Relaxed structures: PdAuSnSb

Films of PdAuSnSb with (11-20) faces were cut to different thicknesses. Each has the bulk's composition, and bare surfaces. The in-plane lattice was held at the bulk's, and all atoms relaxed.

PdAuSnSb (P3m1), relaxed in r2SCAN (our DFT code):
{"group": "P3m1", "cell": {"a": 4.24, "c": 5.592}, "sites": [["Au", "1a", 0, 0, 0.4993], ["Pd", "1a", 0, 0, 0.0012], ["Sb", "1c", "2/3", "1/3", 0.7723], ["Sn", "1b", "1/3", "2/3", 0.2314]]}

PdAuSnSb (P3m1), relaxed in N12 (VASP):
{"group": "P3m1", "cell": {"a": 4.218, "c": 5.568}, "sites": [["Au", "1a", 0, 0, 0.4998], ["Pd", "1a", 0, 0, 0.9994], ["Sb", "1c", "2/3", "1/3", 0.7765], ["Sn", "1b", "1/3", "2/3", 0.2284]]}

The (11-20) surface of PdAuSnSb (P3m1), 4.2 Å film, relaxed in r2SCAN (our DFT code):
8
Lattice="5.5918 0 0 0 7.3438 0 0 0 15.1074" pbc="T T F"
Sn 4.279 1.837 6.141
Sb 1.306 5.507 6.231
Au 2.794 0 7.552
Pd 5.578 0 7.552
Au 2.794 3.672 7.556
Pd 5.578 3.672 7.555
Sb 1.306 1.835 8.877
Sn 4.279 5.509 8.966

The (11-20) surface of PdAuSnSb (P3m1), 4.2 Å film, relaxed in PBEsol (our DFT code):
8
Lattice="5.5383 0 0 0 7.3025 0 0 0 15.1074" pbc="T T F"
Sn 4.24 1.828 6.132
Sb 1.29 5.475 6.227
Au 2.768 0 7.55
Pd 5.525 0 7.551
Au 2.768 3.651 7.557
Pd 5.525 3.651 7.557
Sb 1.29 1.823 8.881
Sn 4.24 5.479 8.975

The (11-20) surface of PdAuSnSb (P3m1), 4.2 Å film, relaxed in N12 (VASP):
8
Lattice="5.5686 0 0 0 7.306 0 0 0 15.1074" pbc="T T F"
Sn 4.272 1.829 6.133
Sb 1.292 5.477 6.255
Au 2.782 0 7.55
Pd 5.552 0 7.55
Au 2.782 3.653 7.557
Pd 5.552 3.653 7.557
Sb 1.292 1.824 8.853
Sn 4.272 5.482 8.974

The (11-20) surface of PdAuSnSb (P3m1), 6.3 Å film, relaxed in r2SCAN (our DFT code):
12
Lattice="5.5918 0 0 0 7.3438 0 0 0 17.2147" pbc="T T F"
Sb 1.214 6.05 6.414
Sn 4.179 1.311 6.645
Pd 0.034 3.614 6.72
Au 2.832 3.818 6.731
Pd 0.002 0.027 8.607
Sb 1.363 2.3 8.607
Sn 4.453 5.001 8.607
Au 2.759 7.149 8.607
Pd 0.034 3.614 10.494
Au 2.832 3.818 10.484
Sn 4.179 1.311 10.57
Sb 1.214 6.05 10.801

The (11-20) surface of PdAuSnSb (P3m1), 6.3 Å film, relaxed in PBEsol (our DFT code):
12
Lattice="5.5383 0 0 0 7.3025 0 0 0 17.2147" pbc="T T F"
Sb 1.208 6.031 6.427
Sn 4.156 1.3 6.647
Pd 0.031 3.61 6.701
Au 2.796 3.782 6.715
Pd 0.01 0 8.607
Sb 1.333 2.301 8.607
Sn 4.387 4.949 8.607
Au 2.74 7.117 8.607
Pd 0.031 3.61 10.514
Au 2.796 3.782 10.499
Sn 4.156 1.3 10.568
Sb 1.208 6.031 10.787

The (11-20) surface of PdAuSnSb (P3m1), 6.3 Å film, relaxed in N12 (VASP):
12
Lattice="5.5686 0 0 0 7.306 0 0 0 17.2147" pbc="T T F"
Sb 1.11 6 6.419
Sn 3.982 1.348 6.742
Pd 0.097 3.475 6.753
Au 2.867 3.958 6.782
Pd 5.558 0.161 8.607
Sb 1.518 2.249 8.607
Sn 4.657 4.989 8.607
Au 2.711 6.875 8.607
Au 2.867 3.958 10.433
Sn 3.982 1.348 10.472
Pd 0.097 3.475 10.462
Sb 1.11 6 10.795

The (11-20) surface of PdAuSnSb (P3m1), 8.4 Å film, relaxed in r2SCAN (our DFT code):
16
Lattice="5.5918 0 0 0 7.3438 0 0 0 19.3221" pbc="T T F"
Sn 4.476 1.366 6.432
Sb 1.531 6.06 6.403
Au 2.769 3.582 6.799
Pd 5.536 3.939 6.78
Au 2.809 0.101 8.423
Pd 0.01 7.102 8.46
Sb 1.055 2.322 8.569
Sn 4.135 4.903 8.794
Sn 4.135 1.231 10.528
Sb 1.055 5.994 10.753
Pd 0.01 3.43 10.862
Au 2.809 3.773 10.899
Pd 5.536 0.267 12.542
Au 2.769 7.254 12.523
Sb 1.531 2.388 12.919
Sn 4.476 5.038 12.89

The (11-20) surface of PdAuSnSb (P3m1), 8.4 Å film, relaxed in PBEsol (our DFT code):
16
Lattice="5.5383 0 0 0 7.3025 0 0 0 19.3221" pbc="T T F"
Sn 4.257 1.296 6.527
Sb 1.343 6.046 6.477
Au 2.768 3.682 6.721
Pd 5.517 3.739 6.694
Sb 1.208 2.372 8.59
Pd 0.008 7.224 8.558
Au 2.766 7.278 8.565
Sn 4.239 4.874 8.71
Sn 4.239 1.223 10.612
Sb 1.208 6.023 10.733
Pd 0.008 3.573 10.765
Au 2.766 3.627 10.757
Au 2.768 0.031 12.601
Pd 5.517 0.088 12.628
Sb 1.343 2.395 12.845
Sn 4.257 4.947 12.795
